Relaxed structures: KRhTe2

In KRhTe2, one Rh atom in 7 was replaced by Mn, Pt or Pb. All runs used one cell of 28 atoms, in which the atoms and the lattice relaxed.

KRhTe2 (R-3m), relaxed in r2SCAN+rVV10:
{"group": "R-3m", "cell": {"a": 4.088, "c": 22.895}, "sites": [["K", "3a", 0, 0, 0], ["Rh", "3b", 0, 0, 0.5], ["Te", "6c", 0, 0, 0.2233]]}

KRhTe2 (R-3m), relaxed in PBEsol0:
{"group": "R-3m", "cell": {"a": 4.041, "c": 22.931}, "sites": [["K", "3a", 0, 0, 0], ["Rh", "3b", 0, 0, 0.5], ["Te", "6c", 0, 0, 0.2223]]}

Mn substituting for Rh in KRhTe2 (R-3m), 1 in 7, spin-polarized, relaxed in r2SCAN:
{"group": "R-3", "cell": {"a": 10.894, "c": 23.354}, "sites": [["K", "3a", 0, 0, 0], ["K", "18f", 0.0526, 0.8148, 0.665], ["Mn", "3b", 0, 0, 0.5], ["Rh", "18f", 0.0461, 0.8102, 0.1666], ["Te", "6c", 0, 0, 0.2219], ["Te", "18f", 0.0479, 0.8102, 0.889], ["Te", "18f", 0.0509, 0.802, 0.4412]]}

Mn substituting for Rh in KRhTe2 (R-3m), 1 in 7, spin-polarized, relaxed in PBEsol:
{"group": "R-3", "cell": {"a": 10.797, "c": 22.983}, "sites": [["K", "3b", 0, 0, 0.5], ["K", "18f", 0.051, 0.2383, 0.1658], ["Mn", "3a", 0, 0, 0], ["Rh", "18f", 0.0472, 0.237, 0.6667], ["Te", "6c", 0, 0, 0.2785], ["Te", "18f", 0.0483, 0.238, 0.3884], ["Te", "18f", 0.0495, 0.2448, 0.9424]]}

Mn substituting for Rh in KRhTe2 (R-3m), 1 in 7, spin-polarized, relaxed in r2SCAN+rVV10:
{"group": "R-3", "cell": {"a": 10.834, "c": 23.128}, "sites": [["K", "3a", 0, 0, 0], ["K", "18f", 0.0528, 0.8151, 0.6651], ["Mn", "3b", 0, 0, 0.5], ["Rh", "18f", 0.0462, 0.8101, 0.1665], ["Te", "6c", 0, 0, 0.2224], ["Te", "18f", 0.0479, 0.8101, 0.8896], ["Te", "18f", 0.051, 0.8025, 0.4407]]}

Mn substituting for Rh in KRhTe2 (R-3m), 1 in 7, spin-polarized, relaxed in PBEsol0:
{"group": "R-3", "cell": {"a": 10.725, "c": 23.184}, "sites": [["K", "3a", 0, 0, 0], ["K", "18f", 0.0535, 0.8164, 0.664], ["Mn", "3b", 0, 0, 0.5], ["Rh", "18f", 0.0456, 0.8101, 0.1666], ["Te", "6c", 0, 0, 0.2214], ["Te", "18f", 0.0478, 0.8102, 0.8884], ["Te", "18f", 0.0517, 0.799, 0.4414]]}

Mn substituting for Rh in KRhTe2 (R-3m), 1 in 7, spin-polarized, relaxed in HSE06:
{"group": "R-3", "cell": {"a": 10.821, "c": 23.608}, "sites": [["K", "3b", 0, 0, 0.5], ["K", "18f", 0.0531, 0.237, 0.1636], ["Mn", "3a", 0, 0, 0], ["Rh", "18f", 0.0453, 0.2348, 0.6668], ["Te", "6c", 0, 0, 0.2787], ["Te", "18f", 0.0477, 0.2373, 0.3879], ["Te", "18f", 0.0516, 0.2546, 0.941]]}

Pt substituting for Rh in KRhTe2 (R-3m), 1 in 7, relaxed in r2SCAN:
{"group": "R-3", "cell": {"a": 10.888, "c": 23.219}, "sites": [["K", "3a", 0, 0, 0], ["K", "18f", 0.0497, 0.8113, 0.6658], ["Pt", "3b", 0, 0, 0.5], ["Rh", "18f", 0.0475, 0.8098, 0.1665], ["Te", "6c", 0, 0, 0.2225], ["Te", "18f", 0.0486, 0.8102, 0.8897], ["Te", "18f", 0.0491, 0.807, 0.4438]]}

Pt substituting for Rh in KRhTe2 (R-3m), 1 in 7, relaxed in PBEsol:
{"group": "R-3", "cell": {"a": 10.835, "c": 22.809}, "sites": [["K", "3a", 0, 0, 0], ["K", "18f", 0.05, 0.8117, 0.6656], ["Pt", "3b", 0, 0, 0.5], ["Rh", "18f", 0.0475, 0.8098, 0.1664], ["Te", "6c", 0, 0, 0.2216], ["Te", "18f", 0.0486, 0.8101, 0.8889], ["Te", "18f", 0.0493, 0.8066, 0.4445]]}

Pt substituting for Rh in KRhTe2 (R-3m), 1 in 7, relaxed in r2SCAN+rVV10:
{"group": "R-3", "cell": {"a": 10.833, "c": 22.988}, "sites": [["K", "3a", 0, 0, 0], ["K", "18f", 0.0496, 0.8113, 0.6658], ["Pt", "3b", 0, 0, 0.5], ["Rh", "18f", 0.0475, 0.8098, 0.1665], ["Te", "6c", 0, 0, 0.2231], ["Te", "18f", 0.0486, 0.8102, 0.8902], ["Te", "18f", 0.0491, 0.8069, 0.4431]]}

Pb substituting for Rh in KRhTe2 (R-3m), 1 in 7, relaxed in r2SCAN:
{"group": "R-3", "cell": {"a": 10.99, "c": 23.602}, "sites": [["K", "3a", 0, 0, 0], ["K", "18f", 0.0604, 0.8232, 0.6612], ["Pb", "3b", 0, 0, 0.5], ["Rh", "18f", 0.0432, 0.8105, 0.1662], ["Te", "6c", 0, 0, 0.2206], ["Te", "18f", 0.0471, 0.8102, 0.8889], ["Te", "18f", 0.0579, 0.7863, 0.4378]]}

Pb substituting for Rh in KRhTe2 (R-3m), 1 in 7, relaxed in PBEsol:
{"group": "R-3", "cell": {"a": 10.905, "c": 23.277}, "sites": [["K", "3b", 0, 0, 0.5], ["K", "18f", 0.0605, 0.2373, 0.1606], ["Pb", "3a", 0, 0, 0], ["Rh", "18f", 0.0436, 0.2331, 0.6661], ["Te", "6c", 0, 0, 0.2799], ["Te", "18f", 0.0476, 0.2375, 0.3883], ["Te", "18f", 0.058, 0.2729, 0.9383]]}

Pb substituting for Rh in KRhTe2 (R-3m), 1 in 7, relaxed in r2SCAN+rVV10:
{"group": "R-3", "cell": {"a": 10.929, "c": 23.373}, "sites": [["K", "3a", 0, 0, 0], ["K", "18f", 0.0613, 0.8243, 0.6614], ["Pb", "3b", 0, 0, 0.5], ["Rh", "18f", 0.0432, 0.8102, 0.166], ["Te", "6c", 0, 0, 0.221], ["Te", "18f", 0.047, 0.8098, 0.8896], ["Te", "18f", 0.0585, 0.787, 0.4372]]}

Pb substituting for Rh in KRhTe2 (R-3m), 1 in 7, relaxed in HSE06:
{"group": "R-3", "cell": {"a": 10.918, "c": 23.737}, "sites": [["K", "3a", 0, 0, 0], ["K", "18f", 0.0597, 0.8223, 0.661], ["Pb", "3b", 0, 0, 0.5], ["Rh", "18f", 0.0434, 0.8107, 0.1664], ["Te", "6c", 0, 0, 0.2201], ["Te", "18f", 0.0473, 0.8104, 0.8879], ["Te", "18f", 0.0571, 0.7854, 0.4385]]}
